Relaxed structures: LaCoIn5

Shear strain was applied to LaCoIn5 between [100] and [001]. The strain is the decrease of the right angle between them, in hundredths of a radian. Only the atoms relaxed in the strained cells.

LaCoIn5 (P4/mmm), relaxed in r2SCAN (VASP):
{"group": "P4/mmm", "cell": {"a": 4.638, "c": 7.633}, "sites": [["Co", "1b", 0, 0, 0.5], ["In", "1c", 0.5, 0.5, 0], ["In", "4i", 0, 0.5, 0.3131], ["La", "1a", 0, 0, 0]]}

LaCoIn5 (P4/mmm), +0.75% shear strain between [100] and [001], relaxed in r2SCAN (VASP):
{"group": "P2/m", "cell": {"a": 4.638, "b": 4.638, "c": 7.634, "beta": 90.43}, "sites": [["Co", "1c", 0, 0, 0.5], ["In", "1e", 0.5, 0.5, 0], ["In", "2m", 0.4995, 0, 0.6869], ["In", "2n", 0.0014, 0.5, 0.3131], ["La", "1a", 0, 0, 0]]}

LaCoIn5 (P4/mmm), +0.75% shear strain between [100] and [001], relaxed in PBEsol (Quantum ESPRESSO):
{"group": "P2/m", "cell": {"a": 4.584, "b": 4.584, "c": 7.546, "beta": 90.43}, "sites": [["Co", "1c", 0, 0, 0.5], ["In", "1e", 0.5, 0.5, 0], ["In", "2m", 0.4995, 0, 0.688], ["In", "2n", 0.0014, 0.5, 0.312], ["La", "1a", 0, 0, 0]]}

LaCoIn5 (P4/mmm), +1.5% shear strain between [100] and [001], relaxed in r2SCAN (VASP):
{"group": "P2/m", "cell": {"a": 4.638, "b": 4.638, "c": 7.634, "beta": 90.86}, "sites": [["Co", "1c", 0, 0, 0.5], ["In", "1e", 0.5, 0.5, 0], ["In", "2m", 0.499, 0, 0.6869], ["In", "2n", 0.0027, 0.5, 0.3131], ["La", "1a", 0, 0, 0]]}

LaCoIn5 (P4/mmm), +1.5% shear strain between [100] and [001], relaxed in PBEsol (Quantum ESPRESSO):
{"group": "P2/m", "cell": {"a": 4.584, "b": 4.584, "c": 7.546, "beta": 90.86}, "sites": [["Co", "1c", 0, 0, 0.5], ["In", "1e", 0.5, 0.5, 0], ["In", "2m", 0.499, 0, 0.688], ["In", "2n", 0.0028, 0.5, 0.312], ["La", "1a", 0, 0, 0]]}

LaCoIn5 (P4/mmm), +2.25% shear strain between [100] and [001], relaxed in r2SCAN (VASP):
{"group": "P2/m", "cell": {"a": 4.638, "b": 4.638, "c": 7.635, "beta": 91.29}, "sites": [["Co", "1c", 0, 0, 0.5], ["In", "1e", 0.5, 0.5, 0], ["In", "2m", 0.4985, 0, 0.6869], ["In", "2n", 0.004, 0.5, 0.3132], ["La", "1a", 0, 0, 0]]}

LaCoIn5 (P4/mmm), +2.25% shear strain between [100] and [001], relaxed in PBEsol (Quantum ESPRESSO):
{"group": "P2/m", "cell": {"a": 4.585, "b": 4.584, "c": 7.546, "beta": 91.29}, "sites": [["Co", "1c", 0, 0, 0.5], ["In", "1e", 0.5, 0.5, 0], ["In", "2m", 0.4986, 0, 0.688], ["In", "2n", 0.0042, 0.5, 0.3121], ["La", "1a", 0, 0, 0]]}
